Relaxed structures from a DFT study of S on P's site in InP (F-43m)

They can include metastable forms, forms that only their symmetry keeps from distorting, and reference structures, such as a clean host or a free molecule. Many lattices were held, and may come from another functional.

A supercell with the defect (32 In, 31 P and 1 S atoms, charge +1), relaxed in r2SCAN:
64
Lattice="0 11.8937 0 -11.8937 0 0 0 0 11.8937" pbc="T T T"
In -2.988 2.973 0
In -0.002 5.96 0
In -8.921 8.906 0
In -5.934 11.892 0.001
S -10.406 1.488 1.486
P -4.459 1.488 1.486
P -7.434 4.459 1.5
P -1.484 4.46 1.471
P -10.406 7.435 1.486
P -4.459 7.435 1.486
P -7.434 10.41 1.471
P -1.484 10.409 1.501
In -5.934 2.973 2.975
In -0.053 3.023 3.026
In -2.976 5.947 2.979
In -8.921 5.96 2.975
In -5.947 8.918 2.979
In -0.002 8.905 2.975
In -8.87 11.841 3.026
In -2.988 11.892 2.975
P -7.434 1.503 4.458
P -1.484 1.473 4.458
P -10.391 4.46 4.457
P -4.458 4.462 4.46
P -7.431 7.436 4.46
P -1.487 7.433 4.46
P -10.421 10.409 4.458
P -4.46 10.407 4.46
In -2.976 2.976 5.949
In -0.005 5.947 5.949
In -8.917 8.918 5.949
In -5.947 11.889 5.949
In -8.921 2.973 5.962
In -5.945 5.948 5.95
In -2.977 8.917 5.95
In -0.002 11.892 5.962
P -10.406 1.488 7.432
P -4.459 1.488 7.433
P -7.431 4.462 7.434
P -1.487 4.462 7.431
P -10.406 7.435 7.433
P -4.459 7.435 7.432
P -7.431 10.407 7.431
P -1.487 10.407 7.434
In -5.947 2.976 8.92
In -0.002 2.973 8.908
In -8.917 5.947 8.92
In -2.977 5.948 8.919
In -5.945 8.917 8.919
In -0.005 8.918 8.92
In -8.921 11.892 8.907
In -2.976 11.889 8.92
P -7.434 1.473 10.407
P -1.484 1.502 10.408
P -10.421 4.459 10.408
P -4.46 4.463 10.405
P -7.431 7.433 10.405
P -1.487 7.436 10.405
P -10.391 10.41 10.407
P -4.458 10.407 10.405
In -8.87 3.023 11.843
In -0.052 11.841 11.844
In -5.947 5.947 11.891
In -2.976 8.918 11.891

A supercell with the defect (108 In, 107 P and 1 S atoms, charge +1), relaxed in r2SCAN:
216
Lattice="0 17.8406 0 -17.8406 0 0 0 0 17.8406" pbc="T T T"
In -11.873 0.001 0
In -2.994 2.973 0.001
In -5.949 5.949 0
In 0.001 5.968 0
In -8.921 8.92 -0.001
In -2.976 8.922 0
In -11.891 11.892 0
In -5.946 11.894 0
In -14.868 14.846 0.001
In -8.918 14.865 0
S -16.353 1.488 1.486
P -10.397 1.487 1.486
P -4.47 1.487 1.487
P -13.382 4.458 1.503
P -7.433 4.462 1.487
P -1.484 4.458 1.47
P -16.354 7.444 1.486
P -10.41 7.431 1.487
P -4.457 7.431 1.486
P -13.378 10.407 1.487
P -7.434 10.407 1.487
P -1.489 10.407 1.487
P -16.354 13.371 1.487
P -10.41 13.384 1.486
P -4.457 13.383 1.488
P -13.383 16.357 1.47
P -7.434 16.352 1.487
P -1.485 16.356 1.504
In -2.995 0 2.974
In -11.873 2.973 2.972
In -5.953 2.976 2.977
In -0.053 3.026 3.026
In -8.918 5.949 2.973
In -2.975 5.949 2.978
In -14.867 5.968 2.973
In -11.891 8.922 2.973
In -5.946 8.92 2.974
In -0.003 8.927 2.977
In -14.864 11.887 2.976
In -8.921 11.894 2.974
In -2.976 11.891 2.974
In 0 14.845 2.974
In -11.892 14.865 2.978
In -5.949 14.864 2.974
In -14.815 17.788 3.026
In -8.914 17.838 2.976
P -13.383 1.503 4.457
P -7.434 1.487 4.462
P -1.485 1.47 4.458
P -16.337 4.458 4.457
P -10.405 4.463 4.462
P -4.459 4.459 4.459
P -13.378 7.436 4.463
P -7.433 7.434 4.46
P -1.485 7.433 4.459
P -16.354 10.407 4.462
P -10.407 10.408 4.46
P -4.461 10.406 4.46
P -13.382 13.381 4.459
P -7.435 13.38 4.46
P -1.49 13.377 4.463
P -16.371 16.356 4.458
P -10.408 16.355 4.459
P -4.463 16.351 4.463
In -5.949 0 5.95
In -8.918 2.974 5.949
In -2.976 2.978 5.949
In -11.891 5.95 5.95
In -5.947 5.948 5.948
In -0.005 5.949 5.949
In -14.867 8.922 5.949
In -8.919 8.921 5.947
In -2.975 8.92 5.948
In -11.892 11.893 5.948
In -5.948 11.892 5.948
In 0 11.891 5.95
In -14.862 14.865 5.949
In -8.92 14.866 5.948
In -11.892 17.836 5.949
In 0 0 5.969
In -14.868 2.973 5.968
In -2.977 14.864 5.95
P -16.354 1.487 7.443
P -10.41 1.488 7.43
P -4.457 1.486 7.431
P -13.378 4.463 7.436
P -7.433 4.46 7.434
P -1.485 4.459 7.433
P -16.353 7.431 7.43
P -10.406 7.435 7.434
P -4.46 7.433 7.434
P -13.38 10.408 7.434
P -7.434 10.407 7.434
P -1.487 10.406 7.434
P -16.355 13.383 7.431
P -10.407 13.38 7.434
P -4.462 13.379 7.435
P -13.382 16.355 7.433
P -7.435 16.354 7.434
P -1.49 16.351 7.437
In -8.921 0 8.92
In -2.976 0 8.923
In -11.891 2.974 8.922
In -5.946 2.974 8.92
In -0.003 2.976 8.927
In -14.867 5.949 8.922
In -8.919 5.948 8.921
In -2.975 5.948 8.921
In -11.893 8.921 8.921
In -5.947 8.921 8.921
In 0 8.92 8.92
In -14.867 11.894 8.92
In -8.92 11.893 8.921
In -2.974 11.892 8.922
In -11.892 14.866 8.921
In -5.948 14.866 8.922
In 0 14.864 8.923
In -14.864 17.838 8.927
P -13.378 1.487 10.407
P -7.434 1.487 10.407
P -1.489 1.487 10.407
P -16.354 4.462 10.407
P -10.407 4.46 10.407
P -4.46 4.46 10.406
P -13.38 7.434 10.407
P -7.433 7.434 10.407
P -1.487 7.434 10.406
P -16.354 10.407 10.407
P -10.407 10.407 10.407
P -4.46 10.407 10.407
P -13.38 13.38 10.406
P -7.434 13.38 10.407
P -1.487 13.38 10.408
P -16.354 16.352 10.407
P -10.407 16.354 10.406
P -4.461 16.354 10.408
In -11.891 0 11.892
In -5.946 0 11.895
In -14.864 2.977 11.887
In -8.921 2.974 11.894
In -2.976 2.974 11.892
In -11.892 5.949 11.893
In -5.948 5.948 11.893
In 0 5.949 11.892
In -14.866 8.92 11.894
In -8.92 8.921 11.893
In -2.974 8.921 11.893
In -11.893 11.893 11.893
In -5.947 11.893 11.893
In 0 11.894 11.895
In -14.867 14.865 11.892
In -8.919 14.867 11.893
In -2.975 14.866 11.894
In -0.003 17.837 11.888
P -16.354 1.487 13.37
P -10.41 1.486 13.383
P -4.457 1.488 13.383
P -13.381 4.459 13.381
P -7.434 4.46 13.38
P -1.489 4.463 13.378
P -16.354 7.431 13.383
P -10.407 7.434 13.38
P -4.461 7.435 13.379
P -13.38 10.407 13.38
P -7.434 10.407 13.38
P -1.487 10.408 13.38
P -16.353 13.384 13.383
P -10.406 13.38 13.379
P -4.46 13.38 13.381
P -13.378 16.352 13.378
P -7.433 16.354 13.38
P -1.485 16.355 13.381
In -14.867 0.001 14.846
In 0.001 2.973 14.846
In -8.918 0 14.865
In -11.891 2.979 14.865
In -5.949 2.974 14.865
In -14.862 5.949 14.865
In -8.92 5.949 14.865
In -2.976 5.95 14.864
In -11.892 8.921 14.865
In -5.948 8.921 14.866
In 0 8.922 14.865
In -14.867 11.892 14.865
In -8.919 11.893 14.866
In -2.975 11.893 14.866
In -11.891 14.864 14.864
In -5.947 14.866 14.866
In -0.005 14.865 14.865
In -2.975 17.836 14.866
P -13.382 1.471 16.356
P -7.433 1.487 16.352
P -1.484 1.503 16.356
P -16.37 4.458 16.356
P -10.407 4.459 16.355
P -4.462 4.463 16.351
P -13.381 7.433 16.355
P -7.434 7.434 16.354
P -1.489 7.436 16.351
P -16.354 10.407 16.352
P -10.407 10.407 16.354
P -4.46 10.408 16.354
P -13.378 13.378 16.351
P -7.433 13.38 16.354
P -1.485 13.381 16.355
P -16.337 16.357 16.356
P -10.405 16.351 16.351
P -4.459 16.355 16.355
In -14.815 3.026 17.789
In -8.914 2.977 17.837
In -11.891 5.949 17.835
In -14.864 8.927 17.837
In -0.003 11.887 17.838
In -2.976 14.865 17.836
In -5.953 17.838 17.838
In -0.053 17.788 17.789

A supercell with the defect (32 In, 31 P and 1 S atoms, charge +1), relaxed in HSE06 with r2SCAN's correction to the forces for the k-mesh:
64
Lattice="0 11.8446 0 -11.8446 0 0 0 0 11.8446" pbc="T T T"
In -2.975 2.961 0
In -0.001 5.934 0.001
In -8.884 8.87 0
In -5.91 11.843 0.001
S -10.363 1.481 1.48
P -4.441 1.482 1.48
P -7.404 4.441 1.493
P -1.479 4.441 1.466
P -10.363 7.404 1.48
P -4.441 7.404 1.479
P -7.404 10.366 1.466
P -1.479 10.366 1.494
In -2.975 -0.001 2.962
In -5.911 2.961 2.963
In -0.053 3.012 3.014
In -8.884 5.934 2.962
In -2.963 5.923 2.966
In -5.922 8.881 2.966
In -0.001 8.87 2.962
In -8.833 11.792 3.015
P -7.404 1.496 4.44
P -1.478 1.467 4.439
P -10.349 4.441 4.439
P -4.44 4.444 4.442
P -7.401 7.405 4.442
P -1.481 7.403 4.442
P -10.378 10.366 4.44
P -4.442 10.364 4.442
In -0.001 -0.001 5.936
In -8.884 2.961 5.936
In -2.963 2.964 5.924
In -5.921 5.924 5.925
In -0.005 5.923 5.924
In -8.88 8.881 5.924
In -2.964 8.88 5.926
In -5.922 11.84 5.925
P -10.363 1.482 7.402
P -4.441 1.482 7.402
P -7.401 4.444 7.403
P -1.481 4.444 7.401
P -10.363 7.404 7.402
P -4.441 7.404 7.402
P -7.401 10.364 7.401
P -1.481 10.364 7.403
In -5.922 2.965 8.883
In -0.002 2.961 8.872
In -8.88 5.923 8.883
In -2.964 5.924 8.882
In -5.921 8.881 8.882
In -0.005 8.881 8.883
In -8.884 11.843 8.871
In -2.963 11.84 8.883
P -7.403 1.466 10.364
P -1.478 1.495 10.365
P -10.377 4.441 10.365
P -4.442 4.444 10.362
P -7.401 7.403 10.362
P -1.48 7.405 10.362
P -10.349 10.366 10.365
P -4.44 10.364 10.362
In -8.832 3.011 11.793
In -5.922 5.923 11.841
In -2.963 8.881 11.841
In -0.053 11.791 11.794

A supercell with the defect (32 In, 31 P and 1 S atoms, charge +1), relaxed in PBEsol with r2SCAN's correction to the forces for the k-mesh:
64
Lattice="0 11.8636 0 -11.8636 0 0 0 0 11.8636" pbc="T T T"
In -2.98 2.966 0
In -0.001 5.945 0
In -8.898 8.884 0
In -5.918 11.862 0.001
S -10.379 1.485 1.481
P -4.447 1.484 1.482
P -7.415 4.448 1.497
P -1.48 4.449 1.466
P -10.379 7.417 1.482
P -4.448 7.416 1.482
P -7.415 10.384 1.466
P -1.481 10.382 1.499
In -5.918 2.966 2.967
In -0.05 3.012 3.016
In -8.898 5.945 2.967
In -2.967 5.931 2.97
In -5.933 8.897 2.97
In -0.003 8.882 2.969
In -8.852 11.813 3.017
In -2.982 11.861 2.969
P -7.415 1.5 4.446
P -1.481 1.467 4.447
P -10.364 4.449 4.445
P -4.446 4.451 4.449
P -7.413 7.417 4.449
P -10.397 10.382 4.447
P -1.485 7.414 4.451
P -4.45 10.379 4.451
In -8.897 2.966 5.945
In -2.966 2.968 5.932
In -5.931 5.932 5.934
In -0.004 5.931 5.933
In -8.896 8.897 5.932
In -2.972 8.892 5.938
In -5.933 11.86 5.933
In -0.002 11.861 5.948
P -10.379 1.484 7.413
P -4.447 1.484 7.413
P -7.413 4.451 7.415
P -1.483 4.451 7.412
P -10.38 7.416 7.413
P -4.45 7.414 7.416
P -7.413 10.381 7.412
P -1.485 10.379 7.415
In -5.932 2.968 8.898
In -0.001 2.966 8.884
In -8.896 5.932 8.898
In -2.968 5.932 8.897
In -5.931 8.896 8.897
In -0.005 8.897 8.898
In -8.899 11.862 8.884
In -2.967 11.86 8.899
P -7.414 1.467 10.38
P -1.48 1.5 10.381
P -10.395 4.448 10.381
P -4.449 4.451 10.378
P -7.412 7.414 10.378
P -1.483 7.417 10.379
P -10.364 10.384 10.381
P -4.446 10.381 10.379
In -8.848 3.012 11.814
In -0.05 11.813 11.818
In -5.932 5.932 11.862
In -2.967 8.897 11.862
